Monoclinic Mn3OF5 from first principles

The starting structure is Materials Project mp-763934.

Method
VASP relaxed the atoms and the lattice in PBE+U, with PBE PAW potentials (O, F, Mn_pv), a 520 eV cutoff, Gaussian smearing of 0.05 eV, U = 3.9 eV on Mn d and 4×4×3 k-points along the computed cell's own vectors. r2SCAN was run once at that geometry, with no U, from the same starting spins. The spins are collinear and spin–orbit coupling is left out, so no moment has an orbital part. An atom's moment is the part within a sphere round it, so the atoms' moments needn't add up to the cell's. In a test, such moments on V to Ni lay typically 0.2 to 0.4 μB from measured ordered moments. In a test, a search of spin orders like the one below ended with antiparallel spins for three in four known antiferromagnets, and with parallel ones for seven in eight ferromagnets.

Computing times, on virtual CPUs of a shared Intel Xeon server
Method | k-points | Work | Runs | Total CPU time
PBE+U (VASP) | 4×4×3 | 1 cell of 18 atoms, relaxed | 4 | 1.8 h
r2SCAN (VASP) | 4×4×3 | 1 cell of 18 atoms, fixed geometry | 1 | 84 min
A total includes any relaxation, mostly from another method's geometry, and further runs for band edges, spin states, other properties or references, whose cells and meshes can differ.

The PBE+U formation energy is against the pure elements, each relaxed by the same method but with no U on Mn. It includes the fitted corrections of Wang et al. (2021) that the Materials Project uses: −0.687 eV for each O, −0.462 eV for each F and −1.668 eV for each Mn. In a test on known compounds, such values lay typically 0.05 eV per atom from measured enthalpies, and over 0.18 in one case of ten. It doesn't show whether the crystal is stable against other compounds.

Structure
The crystal is monoclinic (C2/m). Its 18-atom cell in POSCAR format:
Mn3OF5
1.0
4.7082 -3.5664 -0.0054
4.7082 3.5664 -0.0054
-2.7607 0 7.0274
O F Mn
2 10 6
Direct
0.0633 0.0633 0.8813
0.9367 0.9367 0.1187
0.8544 0.4717 0.1791
0.2025 0.7975 0.5
0.7494 0.7494 0.5543
0.3745 0.3745 0.1913
0.6255 0.6255 0.8087
0.2506 0.2506 0.4457
0.7975 0.2025 0.5
0.4717 0.8544 0.1791
0.1456 0.5283 0.8209
0.5283 0.1456 0.8209
0.5 0.5 0
0.1491 0.1491 0.1552
0.5 0.5 0.5
0.159 0.159 0.6782
0.841 0.841 0.3218
0.8509 0.8509 0.8448

Spin moments in μB, in the same order of atoms:
PBE+U: −0.13 −0.13 0.06 0.05 0.03 0.03 0.03 0.03 0.05 0.06 0.06 0.06 4.68 4.10 4.69 4.61 4.61 4.10
r2SCAN: −0.05 −0.05 0.09 0.07 0.05 0.05 0.05 0.05 0.07 0.09 0.09 0.09 4.63 4.01 4.64 4.51 4.51 4.01

Results
Property | Method and value
Net spin moment of the 18-atom cell | PBE+U gives 28.00 μB, r2SCAN gives 28.00 μB
Formation energy | PBE+U gives −2.756 eV/atom
Volume | PBE+U gives 13.11 Å³ per atom

In PBE+U the state given has parallel spins, and a gap at the computed k-points. Its spins started with sizes of 5 μB on Mn. The crystal was first relaxed from a start with parallel spins, and two other patterns of signs were then tried at that geometry. The first state is the one given. The nearest other had antiparallel spins that cancel, and lay 4 meV per atom of Mn above it. So small a difference leaves the true order open. The relaxation kept the symmetry of the atoms and their starting spins. Any distortions of under 0.02 Å were then averaged out.